Computed properties of TaNb2HfC4 (P3m1)

This crystal was built from TaNb2SiC4 (P3m1; itself made from SiC by substitution) by replacing Si by Hf.

Our DFT code relaxed the cell in r2SCAN, with our DFT code's soft PAW datasets, plane waves to 500 eV, Gaussian smearing of 0.1 eV. A copy was also relaxed with the hybrid HSE06 (our DFT code) and PBEsol (our DFT code).

Computing times, on virtual CPUs of a shared Intel Xeon server
Method | k-points | One run
r2SCAN (our DFT code) | 12×12×3 | 1.8 min on 1 CPU
PBEsol (our DFT code) | 12×12×3 | 65 s on 1 CPU
r2SCAN+rVV10 (our DFT code) | 12×12×3 | 72 s on 1 CPU
HSE06 (our DFT code) | 10×10×3 | 2 min on 4 CPUs
RPA@r2SCAN (VASP) | n/a | not given
PBEsol+DMFT (w2dynamics) | 12×12×4 | not given
One run is the wall time to compute the 8-atom cell from scratch, at fixed geometry with those k-points, plus any analysis of its bands, orbitals and charges, which differs between methods. The RPA's time for a cell covers about twenty starts of its program, on the primitive cell and several k-meshes, which count as one run. DMFT's k-points and times are for primitive cells, which can have fewer atoms, and one run covers its bands and all the iterations of its loop.

The cell's proportions changed by 38% as it relaxed. A machine-learned potential finds that this structure, once disturbed, distorts and gains at least 477 meV per atom. The formation energy's elemental references include diamond-cubic C. HSE06 tends to make a metal's bands too wide and its moments too large, so a GGA is often nearer to measurement. The density of states is a broadened average over interpolated bands, and can be 20% or more from the value at the Fermi level itself.

The crystal is trigonal (P3m1). Its primitive cell in POSCAR format:
TaNb2HfC4
1.0
3.6849 0 0
-1.8425 3.1912 0
0 0 9.2778
C Hf Nb Ta
4 1 2 1
Direct
0.6667 0.3333 0.7488
0.3333 0.6667 0.2129
0 0 0.4647
0 0 0.9729
0 0 0.7166
0.6667 0.3333 0.9683
0.3333 0.6667 0.4461
0 0 0.2217

Property | Method and value
Formation energy (eV/atom) | r2SCAN gives −0.327, HSE06 gives −0.242, PBEsol gives −0.181
Volume per atom (Å³) | r2SCAN gives 13.64, HSE06 gives 13.54, PBEsol gives 13.31
Density of states at E_F (states/eV per atom) | r2SCAN gives 0.47, HSE06 gives 0.40, PBEsol gives 0.46
Highest phonon at Γ (cm⁻¹) | r2SCAN gives 620, PBEsol gives 649

It has no band gap in r2SCAN, and the states at the Fermi level are mainly Nb d and Ta d. It has none in HSE06 either. Dynamical mean-field theory (PBEsol+DMFT in w2dynamics; U = 3 eV and J = 0.48 eV on Nb d) describes the paramagnet at 600 K. Such results depend on U and J. The paramagnet is a Fermi liquid. It has a mass enhancement of 1.0 and no large unscreened d moment.

At 0 K, r2SCAN finds no imaginary vibration at the zone centre, though PBEsol finds it unstable against strain. The RPA's numerical error is about 5 meV per atom in a crystal with a clear gap and 15 in one without, or at times three times that, so it doesn't resolve smaller differences. In RPA@r2SCAN (VASP), at the r2SCAN geometry, this crystal's formation energy from the elements is −0.198 eV/atom.